Ba2Ru3O8 (C2/m)

The starting structure is a calculated one from the Alexandria database (agm005631362).

VASP relaxed the cell in r2SCAN, with PBE PAW potentials (O, Ru_pv, Ba_sv_GW), a 520 eV cutoff, Gaussian smearing of 0.1 eV. A copy was also relaxed with PBEsol (GPAW) and the machine-learned potential MACE-MPA-0.

Computing times, on virtual CPUs of a shared Intel Xeon server
Method | k-points | One run
r2SCAN (VASP) | 6×6×6 | not given
r2SCAN (GPAW) | 6×6×6 | 18 min on 8 CPUs
PBEsol (GPAW) | 6×6×6 | 6.2 min on 8 CPUs
MGGAC (VASP) | 6×6×6 | not given
MACE-MPA-0 | n/a | under 1 s on 1 CPU
One run is the wall time to compute the 13-atom cell from scratch, at fixed geometry with those k-points, plus any analysis of its bands, orbitals and charges, which differs between methods.

The density of states is a broadened average over interpolated bands, and can be 20% or more from the value at the Fermi level itself. The k-mesh alone can make changes of about 3% in the density of states, so its trend here is hardly resolved.

data_Ba2Ru3O8
_symmetry_space_group_name_H-M 'C2/m'
_symmetry_Int_Tables_number 12
_cell_length_a 11.847
_cell_length_b 6.351
_cell_length_c 5.455
_cell_angle_alpha 90
_cell_angle_beta 110.52
_cell_angle_gamma 90
loop_
_atom_site_label
_atom_site_fract_x
_atom_site_fract_y
_atom_site_fract_z
O1 0.09 0 0.3988
O2 0.3999 0 0.5015
O3 0.4122 0.288 0.1273
Ru1 0 0 0
Ru2 0 0.2554 0.5
Ba1 0.7157 0 0.178

Method | Formation energy (eV/atom) | Volume per atom (Å³) | Bulk modulus (GPa) | Density of states within 0.4 eV of E_F (states/eV per atom)
r2SCAN | −1.767 | 14.78 | n/a | 0.63
PBEsol | −1.607 | 14.54 | n/a | 0.66
MACE-MPA-0 | −1.701 | 15.43 | 101 | n/a

It has no band gap in r2SCAN, and the states at the Fermi level are mainly Ru d and O p. The hybrid HSE06 in the program VASP has no result, as it failed a test of convergence. PBEsol+DMFT in the program w2dynamics has no result, as it moved more charge than its fixed density allows.

At 0 K, MACE-MPA-0 finds no imaginary vibration in a supercell of 26 atoms.